Relaxed structures: FeN

Films of FeN with (110) faces were cut to different thicknesses. Each has the bulk's composition, and bare surfaces. The in-plane lattice was held at the bulk's, and all atoms relaxed.

The (110) surface of FeN (F-43m), 5.9 Å film, relaxed in PBEsol (doubtful):
8
Lattice="4.1751 0 0 0 2.9522 0 0 0 17.4283" pbc="T T F"
N 3.082 0 6.452
Fe 2.269 1.476 6.804
Fe 4.111 0 7.942
N 0.976 1.476 8
N 3.064 0 9.428
Fe 2.023 1.476 9.486
Fe 0.181 0 10.625
N 0.994 1.476 10.976

The (110) surface of FeN (F-43m), 7.4 Å film, relaxed in PBEsol (doubtful):
10
Lattice="4.1751 0 0 0 2.9522 0 0 0 18.9044" pbc="T T F"
N 3.11 0 6.433
Fe 2.309 1.476 6.84
Fe 4.103 0 7.95
N 0.959 1.476 7.987
N 3.086 0 9.452
Fe 2.047 1.476 9.452
N 0.959 1.476 10.918
Fe 4.103 0 10.955
Fe 2.309 1.476 12.064
N 3.11 0 12.472

The (110) surface of FeN (F-43m), 8.9 Å film, relaxed in PBEsol (doubtful):
12
Lattice="4.1751 0 0 0 2.9522 0 0 0 20.3805" pbc="T T F"
N 3.102 0 6.435
Fe 2.296 1.476 6.843
Fe 4.106 0 7.935
N 0.967 1.476 8.013
N 3.107 0 9.443
Fe 2.078 1.476 9.449
Fe 4.165 0 10.932
N 1.019 1.476 10.937
N 3.054 0 12.368
Fe 2.019 1.476 12.446
Fe 0.209 0 13.538
N 1.015 1.476 13.945
